Relaxed structures: MnNiTe2

In MnNiTe2, every Mn atom was replaced by Co, Cu, Cd or Sn. Each began in the structure of MnNiTe2, and the atoms and the lattice relaxed within its symmetry.

CdNiTe2 (R-3m), held on the lattice of MnNiTe2, relaxed in PBEsol (VASP):
{"group": "R-3m", "cell": {"a": 3.799, "c": 18.974}, "sites": [["Cd", "3b", 0, 0, 0.5], ["Ni", "3a", 0, 0, 0], ["Te", "6c", 0, 0, 0.2651]]}
